Relaxed structures: Sc4GaAl3N8

A uniaxial stress strained Sc4GaAl3N8 along [100]. Positive strain is tensile. Indices refer to the conventional cell of the ordered crystal (Pm). The atoms and the rest of the lattice relaxed, so that the only stress is the imposed one.

Sc4GaAl3N8 (Pm), -2% uniaxial strain along [100], relaxed in PBEsol (VASP):
{"group": "Pm", "cell": {"a": 5.945, "b": 3.054, "c": 9.19, "beta": 108.56}, "sites": [["Al", "1a", 0.2562, 0, 0.51], ["Al", "1b", 0.1258, 0.5, 0.7471], ["Al", "1b", 0.6203, 0.5, 0.7454], ["Ga", "1b", 0.8812, 0.5, 0.2632], ["N", "1a", 0.1175, 0, 0.2607], ["N", "1a", 0.3678, 0, 0.7387], ["N", "1a", 0.6329, 0, 0.2508], ["N", "1a", 0.8783, 0, 0.7474], ["N", "1b", 0.0233, 0.5, 0.5097], ["N", "1b", 0.2447, 0.5, 0.9921], ["N", "1b", 0.494, 0.5, 0.5099], ["N", "1b", 0.7378, 0.5, 0.9785], ["Sc", "1a", 0.4966, 0, 0.991], ["Sc", "1a", 0.7592, 0, 0.5067], ["Sc", "1a", 0.9918, 0, 0.9941], ["Sc", "1b", 0.3726, 0.5, 0.2545]]}

Sc4GaAl3N8 (Pm), -1% uniaxial strain along [100], relaxed in PBEsol (VASP):
{"group": "Pm", "cell": {"a": 6.006, "b": 3.053, "c": 9.167, "beta": 108.81}, "sites": [["Al", "1a", 0.2555, 0, 0.5094], ["Al", "1b", 0.1259, 0.5, 0.7473], ["Al", "1b", 0.6198, 0.5, 0.7452], ["Ga", "1b", 0.8809, 0.5, 0.2621], ["N", "1a", 0.1178, 0, 0.2611], ["N", "1a", 0.3679, 0, 0.7387], ["N", "1a", 0.6326, 0, 0.2508], ["N", "1a", 0.8783, 0, 0.7477], ["N", "1b", 0.0232, 0.5, 0.5097], ["N", "1b", 0.2446, 0.5, 0.9919], ["N", "1b", 0.4942, 0.5, 0.51], ["N", "1b", 0.7384, 0.5, 0.9797], ["Sc", "1a", 0.4967, 0, 0.991], ["Sc", "1a", 0.7595, 0, 0.5066], ["Sc", "1a", 0.9919, 0, 0.9942], ["Sc", "1b", 0.3728, 0.5, 0.2547]]}

Sc4GaAl3N8 (Pm), +1% uniaxial strain along [100], relaxed in PBEsol (VASP):
{"group": "Pm", "cell": {"a": 6.127, "b": 3.051, "c": 9.122, "beta": 109.32}, "sites": [["Al", "1a", 0.2539, 0, 0.5083], ["Al", "1b", 0.1261, 0.5, 0.7477], ["Al", "1b", 0.6186, 0.5, 0.7447], ["Ga", "1b", 0.8803, 0.5, 0.2602], ["N", "1a", 0.1185, 0, 0.2619], ["N", "1a", 0.3682, 0, 0.7384], ["N", "1a", 0.6319, 0, 0.2506], ["N", "1a", 0.8786, 0, 0.7481], ["N", "1b", 0.0229, 0.5, 0.5097], ["N", "1b", 0.2445, 0.5, 0.9914], ["N", "1b", 0.4948, 0.5, 0.5103], ["N", "1b", 0.7395, 0.5, 0.9817], ["Sc", "1a", 0.4968, 0, 0.9911], ["Sc", "1a", 0.7602, 0, 0.5063], ["Sc", "1a", 0.992, 0, 0.9946], ["Sc", "1b", 0.3732, 0.5, 0.255]]}

Sc4GaAl3N8 (Pm), +2% uniaxial strain along [100], relaxed in PBEsol (VASP):
{"group": "Pm", "cell": {"a": 6.188, "b": 3.051, "c": 9.1, "beta": 109.58}, "sites": [["Al", "1a", 0.2531, 0, 0.5077], ["Al", "1b", 0.126, 0.5, 0.748], ["Al", "1b", 0.6179, 0.5, 0.7446], ["Ga", "1b", 0.88, 0.5, 0.2594], ["N", "1a", 0.1189, 0, 0.2622], ["N", "1a", 0.3685, 0, 0.7382], ["N", "1a", 0.6314, 0, 0.2505], ["N", "1a", 0.8791, 0, 0.7484], ["N", "1b", 0.0228, 0.5, 0.5096], ["N", "1b", 0.2445, 0.5, 0.9912], ["N", "1b", 0.4952, 0.5, 0.5104], ["N", "1b", 0.7399, 0.5, 0.9826], ["Sc", "1a", 0.4968, 0, 0.9911], ["Sc", "1a", 0.7604, 0, 0.5062], ["Sc", "1a", 0.9921, 0, 0.9949], ["Sc", "1b", 0.3735, 0.5, 0.2552]]}

Sc4GaAl3N8 (Pm), +2% uniaxial strain along [100], other dimensions held, relaxed in PBEsol (VASP):
{"group": "Pm", "cell": {"a": 6.188, "b": 3.052, "c": 9.164, "beta": 109.42}, "sites": [["Al", "1a", 0.2536, 0, 0.5085], ["Al", "1b", 0.1258, 0.5, 0.7477], ["Al", "1b", 0.617, 0.5, 0.7445], ["Ga", "1b", 0.8815, 0.5, 0.2618], ["N", "1a", 0.1186, 0, 0.2619], ["N", "1a", 0.368, 0, 0.7382], ["N", "1a", 0.6323, 0, 0.2509], ["N", "1a", 0.8801, 0, 0.7479], ["N", "1b", 0.0229, 0.5, 0.5095], ["N", "1b", 0.2447, 0.5, 0.9915], ["N", "1b", 0.4948, 0.5, 0.5105], ["N", "1b", 0.7388, 0.5, 0.9802], ["Sc", "1a", 0.4972, 0, 0.9912], ["Sc", "1a", 0.7599, 0, 0.5067], ["Sc", "1a", 0.9915, 0, 0.9938], ["Sc", "1b", 0.3731, 0.5, 0.255]]}
